Relaxed structures: CaLa2HfO6

In CaLa2HfO6, one Hf atom in 4 was replaced by V, Sb or Bi. All runs used one cell of 40 atoms, in which the atoms and the lattice relaxed.

CaLa2HfO6 (R3), relaxed in HSE06:
{"group": "R3", "cell": {"a": 5.904, "c": 14.815}, "sites": [["Ca", "3a", 0, 0, 0.9999], ["Hf", "3a", 0, 0, 0.4955], ["La", "3a", 0, 0, 0.2719], ["La", "3a", 0, 0, 0.7714], ["O", "9b", 0.0007, 0.3935, 0.2287], ["O", "9b", 0.0746, 0.6956, 0.0686]]}

CaLa2HfO6 (R3), relaxed in r2SCAN:
{"group": "R3", "cell": {"a": 5.916, "c": 14.685}, "sites": [["Ca", "3a", 0, 0, 0.9994], ["Hf", "3a", 0, 0, 0.496], ["La", "3a", 0, 0, 0.2695], ["La", "3a", 0, 0, 0.7682], ["O", "9b", 0.0015, 0.3964, 0.23], ["O", "9b", 0.0763, 0.6992, 0.0691]]}

CaLa2HfO6 (R3), relaxed in r2SCAN+D3(BJ)-ATM:
{"group": "R3", "cell": {"a": 5.907, "c": 14.597}, "sites": [["Ca", "3a", 0, 0, 0.0006], ["Hf", "3a", 0, 0, 0.5038], ["La", "3a", 0, 0, 0.2328], ["La", "3a", 0, 0, 0.7315], ["O", "9b", 0.0332, 0.743, 0.5974], ["O", "9b", 0.0633, 0.3348, 0.1028]]}

CaLa2HfO6 (R3), relaxed in r2SCAN0:
{"group": "R3", "cell": {"a": 5.896, "c": 14.643}, "sites": [["Ca", "3a", 0, 0, 0.0006], ["Hf", "3a", 0, 0, 0.5043], ["La", "3a", 0, 0, 0.2316], ["La", "3a", 0, 0, 0.7306], ["O", "9b", 0.0326, 0.7431, 0.5974], ["O", "9b", 0.063, 0.3349, 0.1034]]}

V substituting for Hf in CaLa2HfO6 (R3), 1 in 4, spin-polarized, relaxed in HSE06:
{"group": "R3", "cell": {"a": 11.739, "c": 14.595}, "sites": [["Ca", "3a", 0, 0, 0.9977], ["Ca", "9b", 0.1655, 0.8316, 0.3337], ["Hf", "9b", 0.1656, 0.8307, 0.8277], ["La", "3a", 0, 0, 0.2787], ["La", "3a", 0, 0, 0.7649], ["La", "9b", 0.0053, 0.5001, 0.2671], ["La", "9b", 0.1669, 0.3396, 0.103], ["O", "9b", 0.0022, 0.805, 0.2295], ["O", "9b", 0.0109, 0.6426, 0.3993], ["O", "9b", 0.0215, 0.2057, 0.7356], ["O", "9b", 0.025, 0.8584, 0.8919], ["O", "9b", 0.028, 0.1468, 0.4119], ["O", "9b", 0.0354, 0.3666, 0.8988], ["O", "9b", 0.1549, 0.1214, 0.5631], ["O", "9b", 0.1771, 0.476, 0.7326], ["V", "3a", 0, 0, 0.4984]]}

V substituting for Hf in CaLa2HfO6 (R3), 1 in 4, spin-polarized, relaxed in PBEsol:
{"group": "R3", "cell": {"a": 11.699, "c": 14.377}, "sites": [["Ca", "3a", 0, 0, 0.9967], ["Ca", "9b", 0.1648, 0.8308, 0.3343], ["Hf", "9b", 0.1651, 0.8301, 0.8281], ["La", "3a", 0, 0, 0.2794], ["La", "3a", 0, 0, 0.7607], ["La", "9b", 0.0056, 0.4994, 0.2653], ["La", "9b", 0.1658, 0.3392, 0.1019], ["O", "9b", 0.0036, 0.8062, 0.2296], ["O", "9b", 0.0093, 0.6418, 0.3981], ["O", "9b", 0.0211, 0.2066, 0.7353], ["O", "9b", 0.0241, 0.8586, 0.8911], ["O", "9b", 0.0309, 0.1487, 0.4141], ["O", "9b", 0.0373, 0.3687, 0.9], ["O", "9b", 0.1555, 0.1207, 0.5661], ["O", "9b", 0.177, 0.476, 0.7312], ["V", "3a", 0, 0, 0.4999]]}

V substituting for Hf in CaLa2HfO6 (R3), 1 in 4, spin-polarized, relaxed in r2SCAN:
{"group": "R3", "cell": {"a": 11.771, "c": 14.436}, "sites": [["Ca", "3a", 0, 0, 0.996], ["Ca", "9b", 0.1649, 0.8312, 0.3334], ["Hf", "9b", 0.1651, 0.8303, 0.8278], ["La", "3a", 0, 0, 0.2768], ["La", "3a", 0, 0, 0.7586], ["La", "9b", 0.0055, 0.4994, 0.2637], ["La", "9b", 0.1659, 0.3389, 0.0995], ["O", "9b", 0.002, 0.8048, 0.2302], ["O", "9b", 0.0111, 0.6427, 0.3991], ["O", "9b", 0.0201, 0.2069, 0.7365], ["O", "9b", 0.0252, 0.8583, 0.8922], ["O", "9b", 0.031, 0.1487, 0.4144], ["O", "9b", 0.0385, 0.368, 0.9011], ["O", "9b", 0.1549, 0.12, 0.5666], ["O", "9b", 0.1785, 0.4769, 0.7324], ["V", "3a", 0, 0, 0.5]]}

V substituting for Hf in CaLa2HfO6 (R3), 1 in 4, spin-polarized, relaxed in r2SCAN+D3(BJ)-ATM:
{"group": "R3", "cell": {"a": 11.753, "c": 14.34}, "sites": [["Ca", "3a", 0, 0, 0.0046], ["Ca", "9b", 0.0002, 0.5022, 0.9998], ["Hf", "9b", 0.0015, 0.5033, 0.5055], ["La", "3a", 0, 0, 0.2437], ["La", "3a", 0, 0, 0.724], ["La", "9b", 0.0053, 0.4988, 0.235], ["La", "9b", 0.1659, 0.339, 0.0709], ["O", "9b", 0.0043, 0.2982, 0.7646], ["O", "9b", 0.0347, 0.6905, 0.9345], ["O", "9b", 0.0348, 0.1894, 0.9344], ["O", "9b", 0.0351, 0.8804, 0.432], ["O", "9b", 0.1385, 0.669, 0.4362], ["O", "9b", 0.1458, 0.4595, 0.9299], ["O", "9b", 0.1492, 0.0318, 0.5847], ["O", "9b", 0.167, 0.1421, 0.1078], ["V", "3a", 0, 0, 0.4995]]}

V substituting for Hf in CaLa2HfO6 (R3), 1 in 4, spin-polarized, relaxed in r2SCAN0:
{"group": "R3", "cell": {"a": 11.725, "c": 14.388}, "sites": [["Ca", "3a", 0, 0, 0.9958], ["Ca", "9b", 0.1649, 0.8313, 0.3334], ["Hf", "9b", 0.1651, 0.8303, 0.8276], ["La", "3a", 0, 0, 0.276], ["La", "3a", 0, 0, 0.7586], ["La", "9b", 0.0059, 0.4996, 0.2636], ["La", "9b", 0.166, 0.3391, 0.0994], ["O", "9b", 0.0022, 0.8048, 0.2302], ["O", "9b", 0.0113, 0.6428, 0.3991], ["O", "9b", 0.02, 0.2071, 0.7368], ["O", "9b", 0.0249, 0.8579, 0.892], ["O", "9b", 0.0312, 0.1481, 0.4147], ["O", "9b", 0.0387, 0.3681, 0.9013], ["O", "9b", 0.1544, 0.1192, 0.5666], ["O", "9b", 0.1785, 0.477, 0.7327], ["V", "3a", 0, 0, 0.4998]]}

Sb substituting for Hf in CaLa2HfO6 (R3), 1 in 4, spin-polarized, relaxed in HSE06:
{"group": "R3", "cell": {"a": 11.848, "c": 14.75}, "sites": [["Ca", "3a", 0, 0, 0.0007], ["Ca", "9b", 0.0001, 0.5014, 0.9999], ["Hf", "9b", 0.1655, 0.3336, 0.8289], ["La", "3a", 0, 0, 0.2696], ["La", "3a", 0, 0, 0.7718], ["La", "9b", 0.0004, 0.5023, 0.7706], ["La", "9b", 0.1671, 0.3359, 0.6045], ["O", "9b", 0.0004, 0.3028, 0.2295], ["O", "9b", 0.0139, 0.6414, 0.4014], ["O", "9b", 0.0169, 0.1427, 0.4043], ["O", "9b", 0.0215, 0.2033, 0.7353], ["O", "9b", 0.0321, 0.8647, 0.896], ["O", "9b", 0.1402, 0.6695, 0.8961], ["O", "9b", 0.1794, 0.15, 0.5588], ["O", "9b", 0.181, 0.4782, 0.7362], ["Sb", "3a", 0, 0, 0.4948]]}

Sb substituting for Hf in CaLa2HfO6 (R3), 1 in 4, spin-polarized, relaxed in PBEsol:
{"group": "R3", "cell": {"a": 11.806, "c": 14.602}, "sites": [["Ca", "3a", 0, 0, 0.0009], ["Ca", "9b", 0, 0.5012, 0.0004], ["Hf", "9b", 0.1657, 0.3334, 0.8297], ["La", "3a", 0, 0, 0.2686], ["La", "3a", 0, 0, 0.7711], ["La", "9b", 0.0013, 0.5027, 0.7699], ["La", "9b", 0.167, 0.3364, 0.604], ["O", "9b", 0.0012, 0.3025, 0.2299], ["O", "9b", 0.0146, 0.6419, 0.4012], ["O", "9b", 0.0165, 0.1439, 0.4028], ["O", "9b", 0.0216, 0.2036, 0.7351], ["O", "9b", 0.0325, 0.866, 0.8967], ["O", "9b", 0.1384, 0.668, 0.8962], ["O", "9b", 0.1793, 0.1494, 0.5602], ["O", "9b", 0.1819, 0.4783, 0.7357], ["Sb", "3a", 0, 0, 0.4956]]}

Sb substituting for Hf in CaLa2HfO6 (R3), 1 in 4, spin-polarized, relaxed in r2SCAN:
{"group": "R3", "cell": {"a": 11.88, "c": 14.614}, "sites": [["Ca", "3a", 0, 0, 0.0003], ["Ca", "9b", 0.0007, 0.5016, 0.9998], ["Hf", "9b", 0.1656, 0.3336, 0.8294], ["La", "3a", 0, 0, 0.2668], ["La", "3a", 0, 0, 0.7691], ["La", "9b", 0.0005, 0.5025, 0.7674], ["La", "9b", 0.167, 0.336, 0.6018], ["O", "9b", 0.0156, 0.6422, 0.4018], ["O", "9b", 0.019, 0.1437, 0.4053], ["O", "9b", 0.0204, 0.2039, 0.7359], ["O", "9b", 0.0325, 0.3654, 0.898], ["O", "9b", 0.0333, 0.8655, 0.8973], ["O", "9b", 0.1393, 0.6699, 0.8975], ["O", "9b", 0.1809, 0.1499, 0.5592], ["O", "9b", 0.1827, 0.4791, 0.7366], ["Sb", "3a", 0, 0, 0.4959]]}

Sb substituting for Hf in CaLa2HfO6 (R3), 1 in 4, spin-polarized, relaxed in r2SCAN+D3(BJ)-ATM:
{"group": "R3", "cell": {"a": 11.863, "c": 14.506}, "sites": [["Ca", "3a", 0, 0, 0.9995], ["Ca", "9b", 0.1658, 0.8317, 0.3336], ["Hf", "9b", 0.0003, 0.4989, 0.5037], ["La", "3a", 0, 0, 0.2319], ["La", "3a", 0, 0, 0.734], ["La", "9b", 0.0027, 0.5004, 0.7327], ["La", "9b", 0.1645, 0.8309, 0.5675], ["O", "9b", 0.0006, 0.3013, 0.768], ["O", "9b", 0.0036, 0.8059, 0.7683], ["O", "9b", 0.0314, 0.85, 0.441], ["O", "9b", 0.0369, 0.1873, 0.9298], ["O", "9b", 0.0402, 0.6909, 0.9314], ["O", "9b", 0.1439, 0.0196, 0.5943], ["O", "9b", 0.1495, 0.4629, 0.9307], ["O", "9b", 0.1678, 0.1343, 0.102], ["Sb", "3a", 0, 0, 0.5034]]}

Sb substituting for Hf in CaLa2HfO6 (R3), 1 in 4, spin-polarized, relaxed in r2SCAN0:
{"group": "R3", "cell": {"a": 11.839, "c": 14.536}, "sites": [["Ca", "3a", 0, 0, 0.0002], ["Ca", "9b", 0.0009, 0.5019, 0.9996], ["Hf", "9b", 0.1655, 0.3337, 0.8291], ["La", "3a", 0, 0, 0.2668], ["La", "3a", 0, 0, 0.7689], ["La", "9b", 0.1644, 0.831, 0.1004], ["La", "9b", 0.167, 0.3358, 0.6012], ["O", "9b", 0.0156, 0.642, 0.4018], ["O", "9b", 0.0197, 0.1428, 0.4066], ["O", "9b", 0.0201, 0.2039, 0.7361], ["O", "9b", 0.0326, 0.3654, 0.8982], ["O", "9b", 0.0331, 0.8654, 0.8972], ["O", "9b", 0.1397, 0.6704, 0.8979], ["O", "9b", 0.1817, 0.1503, 0.5584], ["O", "9b", 0.1826, 0.4791, 0.7368], ["Sb", "3a", 0, 0, 0.4961]]}

Bi substituting for Hf in CaLa2HfO6 (R3), 1 in 4, spin-polarized, relaxed in HSE06:
{"group": "R3", "cell": {"a": 11.871, "c": 14.92}, "sites": [["Bi", "3a", 0, 0, 0.496], ["Ca", "3a", 0, 0, 0.0013], ["Ca", "9b", 0.166, 0.8325, 0.3335], ["Hf", "9b", 0.0002, 0.4987, 0.4957], ["La", "3a", 0, 0, 0.2703], ["La", "3a", 0, 0, 0.7744], ["La", "9b", 0.0034, 0.5042, 0.7722], ["La", "9b", 0.1685, 0.3386, 0.6071], ["O", "9b", 0.0012, 0.3052, 0.2271], ["O", "9b", 0.0108, 0.1452, 0.3979], ["O", "9b", 0.0146, 0.6419, 0.4025], ["O", "9b", 0.0228, 0.2027, 0.735], ["O", "9b", 0.0341, 0.8665, 0.8968], ["O", "9b", 0.1396, 0.6695, 0.8947], ["O", "9b", 0.1793, 0.6939, 0.2277], ["O", "9b", 0.1822, 0.4781, 0.7363]]}

Bi substituting for Hf in CaLa2HfO6 (R3), 1 in 4, spin-polarized, relaxed in PBEsol:
{"group": "R3", "cell": {"a": 11.833, "c": 14.737}, "sites": [["Bi", "3a", 0, 0, 0.4969], ["Ca", "3a", 0, 0, 0.002], ["Ca", "9b", 0.166, 0.8325, 0.3339], ["Hf", "9b", 0.0003, 0.4986, 0.4967], ["La", "3a", 0, 0, 0.2691], ["La", "3a", 0, 0, 0.7741], ["La", "9b", 0.004, 0.505, 0.7708], ["La", "9b", 0.1688, 0.3394, 0.6065], ["O", "9b", 0.0024, 0.3053, 0.2276], ["O", "9b", 0.0099, 0.1455, 0.3964], ["O", "9b", 0.0156, 0.6421, 0.4023], ["O", "9b", 0.0226, 0.2027, 0.7347], ["O", "9b", 0.035, 0.8682, 0.8981], ["O", "9b", 0.1382, 0.6688, 0.8956], ["O", "9b", 0.1775, 0.6943, 0.2277], ["O", "9b", 0.1833, 0.4786, 0.7364]]}

Bi substituting for Hf in CaLa2HfO6 (R3), 1 in 4, spin-polarized, relaxed in r2SCAN:
{"group": "R3", "cell": {"a": 11.904, "c": 14.785}, "sites": [["Bi", "3a", 0, 0, 0.4968], ["Ca", "3a", 0, 0, 0.0014], ["Ca", "9b", 0.0001, 0.5007, 0.9998], ["Hf", "9b", 0.0002, 0.4985, 0.4964], ["La", "3a", 0, 0, 0.2679], ["La", "3a", 0, 0, 0.7725], ["La", "9b", 0.0036, 0.5049, 0.7689], ["La", "9b", 0.1689, 0.3392, 0.6049], ["O", "9b", 0.0012, 0.3042, 0.2283], ["O", "9b", 0.0114, 0.1458, 0.3978], ["O", "9b", 0.0168, 0.6428, 0.4031], ["O", "9b", 0.0218, 0.203, 0.7353], ["O", "9b", 0.0363, 0.8682, 0.8988], ["O", "9b", 0.1385, 0.6704, 0.8965], ["O", "9b", 0.1786, 0.6947, 0.2277], ["O", "9b", 0.1842, 0.479, 0.7371]]}

Bi substituting for Hf in CaLa2HfO6 (R3), 1 in 4, spin-polarized, relaxed in r2SCAN+D3(BJ)-ATM:
{"group": "R3", "cell": {"a": 11.886, "c": 14.684}, "sites": [["Bi", "3a", 0, 0, 0.4973], ["Ca", "3a", 0, 0, 0.0018], ["Ca", "9b", 0.0001, 0.5007, 0.9997], ["Hf", "9b", 0.0001, 0.4983, 0.4966], ["La", "3a", 0, 0, 0.267], ["La", "3a", 0, 0, 0.7719], ["La", "9b", 0.0033, 0.5049, 0.7676], ["La", "9b", 0.169, 0.3394, 0.6038], ["O", "9b", 0.0014, 0.3043, 0.2287], ["O", "9b", 0.0122, 0.1461, 0.3981], ["O", "9b", 0.0174, 0.643, 0.4032], ["O", "9b", 0.0214, 0.2029, 0.7354], ["O", "9b", 0.0367, 0.8685, 0.8995], ["O", "9b", 0.1384, 0.6705, 0.8972], ["O", "9b", 0.1783, 0.6949, 0.2275], ["O", "9b", 0.1845, 0.4793, 0.7373]]}

Bi substituting for Hf in CaLa2HfO6 (R3), 1 in 4, spin-polarized, relaxed in r2SCAN0:
{"group": "R3", "cell": {"a": 11.859, "c": 14.719}, "sites": [["Bi", "3a", 0, 0, 0.4969], ["Ca", "3a", 0, 0, 0.0015], ["Ca", "9b", 0.0002, 0.5008, 0.9997], ["Hf", "9b", 0.0001, 0.4985, 0.4961], ["La", "3a", 0, 0, 0.268], ["La", "3a", 0, 0, 0.7724], ["La", "9b", 0.0028, 0.5042, 0.7688], ["La", "9b", 0.1688, 0.3389, 0.6044], ["O", "9b", 0.001, 0.304, 0.2284], ["O", "9b", 0.0127, 0.1454, 0.3991], ["O", "9b", 0.0166, 0.6427, 0.4031], ["O", "9b", 0.0218, 0.2032, 0.7355], ["O", "9b", 0.0359, 0.8678, 0.8985], ["O", "9b", 0.1389, 0.6705, 0.8965], ["O", "9b", 0.1796, 0.695, 0.2274], ["O", "9b", 0.1838, 0.4788, 0.737]]}
